Relaxed structures: Ga2Si2O7

In Ga2Si2O7, one Ga atom in 8 was replaced by Al or Pb. All runs used one cell of 44 atoms, in which the atoms and the lattice relaxed.

Ga2Si2O7 (P21/c), relaxed in PBEsol:
{"group": "P2_1/c", "cell": {"a": 4.75, "b": 9.425, "c": 5.534, "beta": 102.21}, "sites": [["Ga", "4e", 0.3483, 0.1819, 0.6465], ["O", "2a", 0, 0, 0], ["O", "4e", 0.1021, 0.2102, 0.3115], ["O", "4e", 0.3004, 0.5092, 0.1486], ["O", "4e", 0.4045, 0.7026, 0.503], ["Si", "4e", 0.1524, 0.6018, 0.3316]]}

Ga2Si2O7 (P21/c), relaxed in r2SCAN:
{"group": "P2_1/c", "cell": {"a": 4.74, "b": 9.414, "c": 5.525, "beta": 102.3}, "sites": [["Ga", "4e", 0.3487, 0.1823, 0.6462], ["O", "2a", 0, 0, 0], ["O", "4e", 0.1029, 0.2091, 0.3102], ["O", "4e", 0.299, 0.5085, 0.1505], ["O", "4e", 0.4043, 0.7018, 0.502], ["Si", "4e", 0.1519, 0.6015, 0.332]]}

Ga2Si2O7 (P21/c), relaxed in r2SCAN+rVV10:
{"group": "P2_1/c", "cell": {"a": 4.728, "b": 9.392, "c": 5.485, "beta": 102.06}, "sites": [["Ga", "4e", 0.3498, 0.1807, 0.6438], ["O", "2a", 0, 0, 0], ["O", "4e", 0.1026, 0.2106, 0.3095], ["O", "4e", 0.2992, 0.5106, 0.1465], ["O", "4e", 0.4045, 0.7014, 0.505], ["Si", "4e", 0.1519, 0.6024, 0.3318]]}

Ga2Si2O7 (P21/c), relaxed in HSE03:
{"group": "P2_1/c", "cell": {"a": 4.746, "b": 9.427, "c": 5.566, "beta": 102.53}, "sites": [["Ga", "4e", 0.3478, 0.1839, 0.6486], ["O", "2a", 0, 0, 0], ["O", "4e", 0.104, 0.2074, 0.3106], ["O", "4e", 0.2985, 0.5064, 0.155], ["O", "4e", 0.4039, 0.7022, 0.4985], ["Si", "4e", 0.1516, 0.6006, 0.3322]]}

Al substituting for Ga in Ga2Si2O7 (P21/c), 1 in 8, relaxed in PBEsol:
44
Lattice="-3.5566 0.0006 -5.3858 5.9391 -0.004 -5.3683 0.0046 -9.4203 -0.0019" pbc="T T T"
Si 1.473 -0.969 -9.857
O 1.68 -6.683 -9.756
O 2.535 -1.999 -9.122
Si 2.707 -5.651 -8.971
Ga 0.325 -7.719 -8.868
O 0.553 -0.104 -8.865
O 3.708 -6.615 -8.059
O -0.127 -2.799 -8.077
O 1.75 -4.753 -8.032
O 3.04 -9.349 -7.277
Ga 3.276 -1.729 -7.29
O 1.087 -7.452 -7.058
Si 0.852 -3.76 -7.143
O 1.9 -2.729 -6.393
Si 2.119 -8.483 -6.286
Ga -0.271 -6.424 -6.179
Ga 4.457 -6.421 -6.172
O -0.082 -4.614 -6.151
O 4.672 -4.617 -6.195
O -1.638 -7.494 -5.37
O 3.117 -7.53 -5.362
O -0.763 -1.93 -5.354
O 4.03 -1.918 -5.398
O 1.179 -0.023 -5.388
O 2.45 -4.8 -4.584
Al -2.087 -2.972 -4.598
Ga 2.675 -2.997 -4.583
O -2.347 -4.704 -4.538
Si 0.257 -0.97 -4.464
O 0.494 -6.692 -4.368
O 1.305 -1.987 -3.691
Si 1.532 -5.67 -3.594
Ga -0.881 -7.702 -3.489
O -0.649 -0.083 -3.479
O -1.31 -2.806 -2.755
O 2.529 -6.625 -2.673
O 0.622 -4.705 -2.678
O 1.864 -9.335 -1.881
Ga 2.073 -1.72 -1.88
Si -0.324 -3.745 -1.793
O -0.105 -7.428 -1.686
O 0.717 -2.748 -0.973
Si 0.932 -8.453 -0.913
O 0.002 -9.41 -0.011

Al substituting for Ga in Ga2Si2O7 (P21/c), 1 in 8, relaxed in r2SCAN:
44
Lattice="-3.545 -0.0002 -5.3776 5.9348 -0.0059 -5.3701 0.0057 -9.3942 -0.004" pbc="T T T"
Si 1.483 -0.966 -9.853
O 1.686 -6.656 -9.745
O 2.543 -1.987 -9.121
Si 2.711 -5.632 -8.965
Ga 0.332 -7.693 -8.861
O 0.571 -0.098 -8.867
O 3.71 -6.589 -8.061
O -0.119 -2.8 -8.068
O 1.761 -4.735 -8.031
O 3.035 -9.333 -7.267
Ga 3.283 -1.733 -7.289
O 1.09 -7.441 -7.05
Si 0.863 -3.752 -7.144
O 1.91 -2.732 -6.397
Si 2.119 -8.465 -6.284
Ga -0.265 -6.413 -6.174
Ga 4.454 -6.413 -6.17
O -0.061 -4.611 -6.161
O 4.682 -4.616 -6.204
O -1.628 -7.48 -5.368
O 3.115 -7.521 -5.366
O 4.029 -1.906 -5.394
O 1.181 -0.026 -5.388
O -0.756 -1.921 -5.344
O 2.441 -4.782 -4.573
Al -2.081 -2.958 -4.594
Ga 2.678 -2.984 -4.585
O -2.343 -4.683 -4.526
Si 0.264 -0.969 -4.464
O 0.493 -6.668 -4.361
O 1.311 -1.975 -3.695
Si 1.529 -5.654 -3.591
Ga -0.879 -7.677 -3.484
O -0.635 -0.078 -3.489
O 2.526 -6.602 -2.679
O 0.623 -4.694 -2.677
O -1.303 -2.808 -2.748
O 1.852 -9.316 -1.87
Ga 2.073 -1.721 -1.882
Si -0.318 -3.737 -1.793
O -0.106 -7.417 -1.681
O 0.719 -2.746 -0.978
Si 0.929 -8.431 -0.911
O 0.004 -9.384 -0.011

Pb substituting for Ga in Ga2Si2O7 (P21/c), 1 in 8, spin-polarized, relaxed in HSE06:
44
Lattice="-3.5625 -0.0138 -5.5253 5.9177 0.0775 -5.4874 -0.091 -9.534 0.0355" pbc="T T T"
Si 1.42 -0.912 -10.066
O 1.514 -6.78 -9.882
Si 2.596 -5.804 -9.158
O 2.435 -1.878 -9.224
O 0.497 0.007 -9.128
O 1.782 -4.703 -8.311
O -0.178 -2.852 -8.29
O 3.606 -6.666 -8.192
Si 0.837 -3.781 -7.376
Ga 3.13 -1.641 -7.412
O 2.891 -9.375 -7.33
O 0.916 -7.505 -7.165
O 1.876 -2.799 -6.556
Si 2.029 -8.43 -6.379
O -0.084 -4.685 -6.401
Ga -0.443 -6.494 -6.265
Ga 4.401 -6.442 -6.231
O 4.692 -4.648 -6.217
O -0.546 -1.637 -5.766
O -1.696 -7.718 -5.518
O 3.004 -7.451 -5.493
O 5.908 0.03 -5.495
O 3.961 -1.855 -5.429
O 1.237 -9.326 -5.316
O -2.411 -5.238 -4.83
Pb -1.743 -3.224 -4.69
Ga 2.637 -2.99 -4.701
O 2.287 -4.769 -4.602
Si 0.333 -0.818 -4.648
O 0.329 -6.68 -4.424
O 1.271 -1.932 -3.863
O -0.653 -0.048 -3.651
Si 1.386 -5.675 -3.648
Ga -0.946 -7.791 -3.512
Ga 3.704 -7.737 -3.492
O 0.406 -4.745 -2.765
O 2.374 -6.622 -2.72
O -1.367 -2.789 -2.48
O 1.632 -9.437 -1.97
Ga 2.062 -1.676 -2.027
Si -0.354 -3.798 -1.701
O -0.219 -7.567 -1.642
O 0.794 -2.797 -1.108
Si 0.81 -8.61 -0.881

Pb substituting for Ga in Ga2Si2O7 (P21/c), 1 in 8, spin-polarized, relaxed in PBEsol:
44
Lattice="-3.5965 -0.016 -5.496 5.8676 0.0946 -5.3896 -0.1097 -9.5638 0.0431" pbc="T T T"
Si 1.333 -0.92 -9.949
O 1.434 -6.823 -9.769
Si 2.539 -5.836 -9.077
O 2.358 -1.89 -9.113
O 0.406 -0.014 -8.983
Ga 0.048 -7.788 -8.887
O 1.749 -4.677 -8.271
O -0.235 -2.852 -8.245
O 3.527 -6.662 -8.047
O 2.824 -9.343 -7.269
Si 0.796 -3.765 -7.32
Ga 3.075 -1.588 -7.328
O 0.833 -7.483 -7.066
O 1.826 -2.779 -6.483
Si 1.952 -8.419 -6.284
O -0.127 -4.659 -6.315
Ga -0.562 -6.468 -6.162
Ga 4.315 -6.414 -6.112
O 4.608 -4.606 -6.052
O -0.593 -1.628 -5.734
O -1.743 -7.793 -5.424
O 2.928 -7.452 -5.365
O 3.909 -1.845 -5.376
O 5.835 0.039 -5.415
O 1.182 -9.35 -5.224
O -2.391 -5.351 -4.888
Pb -1.737 -3.286 -4.676
Ga 2.605 -3.024 -4.657
O 2.259 -4.813 -4.571
Si 0.289 -0.833 -4.588
O 0.282 -6.718 -4.369
O 1.223 -1.97 -3.813
Si 1.34 -5.7 -3.597
O -0.701 -0.089 -3.558
Ga -0.987 -7.851 -3.453
O 0.35 -4.748 -2.737
O 2.317 -6.628 -2.623
O -1.375 -2.772 -2.481
O 1.605 -9.431 -1.985
Ga 2.048 -1.65 -2.009
Si -0.382 -3.782 -1.661
O -0.234 -7.557 -1.614
O 0.775 -2.775 -1.075
Si 0.781 -8.631 -0.86

Pb substituting for Ga in Ga2Si2O7 (P21/c), 1 in 8, spin-polarized, relaxed in r2SCAN:
44
Lattice="-3.5784 -0.0166 -5.491 5.8715 0.0852 -5.4066 -0.1009 -9.5466 0.0366" pbc="T T T"
Si 1.361 -0.921 -9.962
O 1.456 -6.807 -9.777
Si 2.551 -5.824 -9.085
O 2.383 -1.884 -9.13
O 0.442 -0.011 -9.005
O 1.76 -4.681 -8.272
O -0.215 -2.856 -8.24
O 3.548 -6.653 -8.079
O 2.839 -9.349 -7.269
Si 0.812 -3.771 -7.327
Ga 3.09 -1.606 -7.34
O 0.858 -7.493 -7.077
O 1.84 -2.79 -6.496
Si 1.974 -8.421 -6.298
O -0.106 -4.672 -6.338
Ga -0.522 -6.476 -6.181
Ga 4.333 -6.42 -6.134
O 4.624 -4.618 -6.087
O -0.577 -1.617 -5.735
O -1.722 -7.772 -5.445
O 2.948 -7.453 -5.396
O 3.916 -1.843 -5.376
O 5.846 0.032 -5.43
O 1.199 -9.336 -5.238
O -2.398 -5.317 -4.87
Pb -1.717 -3.274 -4.671
Ga 2.612 -3.014 -4.663
O 2.256 -4.795 -4.566
Si 0.301 -0.828 -4.595
O 0.293 -6.697 -4.372
O 1.233 -1.958 -3.824
Si 1.35 -5.689 -3.6
O -0.685 -0.078 -3.577
Ga -0.975 -7.829 -3.463
Ga 3.654 -7.761 -3.414
O 0.371 -4.748 -2.729
O 2.33 -6.621 -2.649
O -1.367 -2.779 -2.466
O 1.609 -9.425 -1.983
Ga 2.052 -1.656 -2.013
Si -0.369 -3.784 -1.665
O -0.229 -7.556 -1.618
O 0.784 -2.783 -1.084
Si 0.791 -8.619 -0.87

Pb substituting for Ga in Ga2Si2O7 (P21/c), 1 in 8, spin-polarized, relaxed in r2SCAN+rVV10:
44
Lattice="-3.5904 -0.0192 -5.4516 5.8146 0.0929 -5.3178 -0.1107 -9.5437 0.0379" pbc="T T T"
Si 1.294 -0.926 -9.846
O 1.388 -6.812 -9.658
Si 2.504 -5.833 -9.002
O 2.33 -1.882 -9.028
O 0.383 -0.027 -8.871
Ga 0.007 -7.787 -8.777
O 1.744 -4.644 -8.226
O -0.249 -2.856 -8.179
O 3.482 -6.629 -7.959
Si 0.788 -3.756 -7.267
Ga 3.048 -1.563 -7.255
O 2.777 -9.303 -7.198
O 0.791 -7.465 -6.976
O 1.804 -2.773 -6.428
O -0.122 -4.653 -6.271
Si 1.908 -8.395 -6.209
Ga -0.615 -6.441 -6.081
Ga 4.253 -6.387 -6.028
O 4.557 -4.581 -5.958
O -0.614 -1.615 -5.682
O -1.753 -7.814 -5.362
O 5.767 0.034 -5.359
O 2.885 -7.446 -5.291
O 3.864 -1.828 -5.314
O 1.152 -9.339 -5.162
O -2.373 -5.375 -4.897
Pb -1.722 -3.3 -4.644
Ga 2.584 -3.037 -4.62
O 2.227 -4.819 -4.525
Si 0.269 -0.845 -4.535
O 0.252 -6.709 -4.313
O 1.203 -1.98 -3.779
Si 1.31 -5.698 -3.553
O -0.712 -0.113 -3.499
Ga -1.004 -7.86 -3.408
O 0.333 -4.739 -2.704
O 2.279 -6.609 -2.574
O -1.368 -2.765 -2.461
O 1.585 -9.401 -1.982
Ga 2.043 -1.635 -1.997
O -0.244 -7.535 -1.589
Si -0.384 -3.763 -1.64
O 0.775 -2.77 -1.064
Si 0.769 -8.612 -0.855

Pb substituting for Ga in Ga2Si2O7 (P21/c), 1 in 8, spin-polarized, relaxed in HSE03:
44
Lattice="-3.5635 -0.0135 -5.5303 5.92 0.0778 -5.4928 -0.091 -9.5376 0.0359" pbc="T T T"
Si 1.42 -0.911 -10.076
O 1.515 -6.782 -9.891
Si 2.597 -5.806 -9.165
O 2.435 -1.876 -9.232
O 0.497 0.008 -9.138
O 1.782 -4.705 -8.317
O -0.178 -2.854 -8.297
O 3.607 -6.669 -8.2
Si 0.837 -3.783 -7.383
Ga 3.13 -1.643 -7.419
O 2.892 -9.379 -7.336
O 0.916 -7.508 -7.171
O 1.877 -2.801 -6.563
Si 2.031 -8.433 -6.385
O -0.084 -4.687 -6.407
Ga -0.442 -6.496 -6.27
Ga 4.404 -6.445 -6.237
O 4.695 -4.651 -6.224
O -0.545 -1.636 -5.771
O -1.697 -7.721 -5.524
O 3.005 -7.453 -5.499
O 5.91 0.03 -5.5
O 3.963 -1.856 -5.433
O 1.238 -9.328 -5.321
O -2.411 -5.24 -4.832
Pb -1.744 -3.223 -4.694
Ga 2.638 -2.99 -4.705
Si 0.334 -0.817 -4.653
O 2.288 -4.77 -4.606
O 0.33 -6.682 -4.428
O 1.272 -1.932 -3.867
Si 1.387 -5.677 -3.651
O -0.652 -0.046 -3.656
Ga -0.945 -7.793 -3.514
Ga 3.706 -7.739 -3.495
O 0.406 -4.746 -2.769
O 2.375 -6.624 -2.724
O -1.368 -2.791 -2.482
O 1.632 -9.441 -1.97
Ga 2.063 -1.677 -2.028
Si -0.354 -3.799 -1.704
O -0.219 -7.571 -1.642
O 0.794 -2.798 -1.111
Si 0.81 -8.614 -0.881
